Relaxed structures: SrCo4Ge6

Films of SrCo4Ge6 with (001) faces were cut to different thicknesses. Each has the bulk's composition, and bare surfaces. Indices refer to the conventional cell of the ordered crystal (I-42m). The in-plane lattice was held at the bulk's, and all atoms relaxed.

SrCo4Ge6 (I-42m), relaxed in PBEsol:
{"group": "I-42m", "cell": {"a": 6.275, "c": 8.505}, "sites": [["Co", "8i", 0.1662, 0.1662, 0.413], ["Ge", "4c", 0, 0.5, 0], ["Ge", "8i", 0.1829, 0.1829, 0.6964], ["Sr", "2a", 0, 0, 0]]}

The (001) surface of SrCo4Ge6 (I-42m), 4.3 Å film, relaxed in r2SCAN:
11
Lattice="6.3167 0 0 0 6.3167 0 0 0 16.3416" pbc="T T F"
Ge 5.351 0.966 6.329
Ge 0.966 5.351 6.329
Co 1.074 1.074 7.64
Co 5.243 5.243 7.64
Ge 3.158 0 8.171
Ge 0 3.158 8.171
Sr 3.158 3.158 8.171
Co 5.243 1.074 8.701
Co 1.074 5.243 8.701
Ge 0.966 0.966 10.013
Ge 5.351 5.351 10.013

The (001) surface of SrCo4Ge6 (I-42m), 4.3 Å film, relaxed in PBEsol:
11
Lattice="6.2749 0 0 0 6.2749 0 0 0 16.3416" pbc="T T F"
Ge 5.294 0.981 6.334
Ge 0.981 5.294 6.334
Co 1.064 1.064 7.625
Co 5.211 5.211 7.625
Ge 3.137 0 8.171
Ge 0 3.137 8.171
Sr 3.137 3.137 8.171
Co 5.211 1.064 8.716
Co 1.064 5.211 8.716
Ge 0.981 0.981 10.007
Ge 5.294 5.294 10.007

The (001) surface of SrCo4Ge6 (I-42m), 8.5 Å film, relaxed in r2SCAN:
22
Lattice="6.3167 0 0 0 6.3167 0 0 0 20.594" pbc="T T F"
Ge 5.399 0.918 6.296
Ge 0.918 5.399 6.296
Sr 3.158 3.158 6.912
Co 1.043 1.043 7.646
Co 5.273 5.273 7.646
Ge 3.158 0 8.019
Ge 0 3.158 8.019
Co 5.267 1.05 8.888
Co 1.05 5.267 8.888
Ge 1.098 1.098 9.979
Ge 5.219 5.219 9.979
Ge 4.257 2.06 10.615
Ge 2.06 4.257 10.615
Co 2.109 2.109 11.706
Co 4.208 4.208 11.706
Ge 3.158 0 12.575
Ge 0 3.158 12.575
Co 4.202 2.115 12.948
Co 2.115 4.202 12.948
Sr 0 0 13.682
Ge 2.241 2.241 14.298
Ge 4.076 4.076 14.298

The (001) surface of SrCo4Ge6 (I-42m), 8.5 Å film, relaxed in PBEsol:
22
Lattice="6.2749 0 0 0 6.2749 0 0 0 20.594" pbc="T T F"
Ge 5.349 0.926 6.298
Ge 0.926 5.349 6.298
Sr 3.137 3.137 6.994
Co 1.042 1.042 7.638
Co 5.232 5.232 7.638
Ge 3.137 0 8.027
Ge 0 3.137 8.027
Co 5.241 1.034 8.883
Co 1.034 5.241 8.883
Ge 1.107 1.107 9.975
Ge 5.168 5.168 9.975
Ge 4.244 2.031 10.619
Ge 2.031 4.244 10.619
Co 2.104 2.104 11.711
Co 4.171 4.171 11.711
Ge 3.137 0 12.567
Ge 0 3.137 12.567
Co 4.18 2.095 12.956
Co 2.095 4.18 12.956
Sr 0 0 13.6
Ge 2.212 2.212 14.296
Ge 4.063 4.063 14.296

The (001) surface of SrCo4Ge6 (I-42m), 12.8 Å film, relaxed in r2SCAN:
33
Lattice="6.3167 0 0 0 6.3167 0 0 0 24.8465" pbc="T T F"
Ge 5.389 0.927 6.294
Ge 0.927 5.389 6.294
Sr 3.158 3.158 6.807
Co 1.063 1.063 7.598
Co 5.254 5.254 7.598
Ge 3.158 0 7.941
Ge 0 3.158 7.941
Co 5.311 1.006 8.938
Co 1.006 5.311 8.938
Ge 1.214 1.214 9.851
Ge 5.102 5.102 9.851
Ge 4.245 2.072 10.607
Ge 2.072 4.245 10.607
Co 2.131 2.131 11.715
Co 4.185 4.185 11.715
Sr 0 0 12.423
Ge 3.158 0 12.423
Ge 0 3.158 12.423
Co 4.185 2.131 13.131
Co 2.131 4.185 13.131
Ge 2.072 2.072 14.239
Ge 4.245 4.245 14.239
Ge 5.102 1.214 14.996
Ge 1.214 5.102 14.996
Co 1.006 1.006 15.908
Co 5.311 5.311 15.908
Ge 3.158 0 16.905
Ge 0 3.158 16.905
Co 5.254 1.063 17.248
Co 1.063 5.254 17.248
Sr 3.158 3.158 18.039
Ge 0.927 0.927 18.553
Ge 5.389 5.389 18.553

The (001) surface of SrCo4Ge6 (I-42m), 12.8 Å film, relaxed in PBEsol:
33
Lattice="6.2749 0 0 0 6.2749 0 0 0 24.8465" pbc="T T F"
Ge 5.339 0.936 6.295
Ge 0.936 5.339 6.295
Sr 3.137 3.137 6.903
Co 1.05 1.05 7.6
Co 5.225 5.225 7.6
Ge 3.137 0 7.968
Ge 0 3.137 7.968
Co 5.273 1.002 8.934
Co 1.002 5.273 8.934
Ge 1.21 1.21 9.86
Ge 5.065 5.065 9.86
Ge 4.218 2.057 10.605
Ge 2.057 4.218 10.605
Co 2.116 2.116 11.727
Co 4.159 4.159 11.727
Sr 0 0 12.423
Ge 3.137 0 12.423
Ge 0 3.137 12.423
Co 4.159 2.116 13.12
Co 2.116 4.159 13.12
Ge 2.057 2.057 14.241
Ge 4.218 4.218 14.241
Ge 5.065 1.21 14.986
Ge 1.21 5.065 14.986
Co 1.002 1.002 15.913
Co 5.273 5.273 15.913
Ge 3.137 0 16.878
Ge 0 3.137 16.878
Co 5.225 1.05 17.247
Co 1.05 5.225 17.247
Sr 3.137 3.137 17.943
Ge 0.936 0.936 18.551
Ge 5.339 5.339 18.551
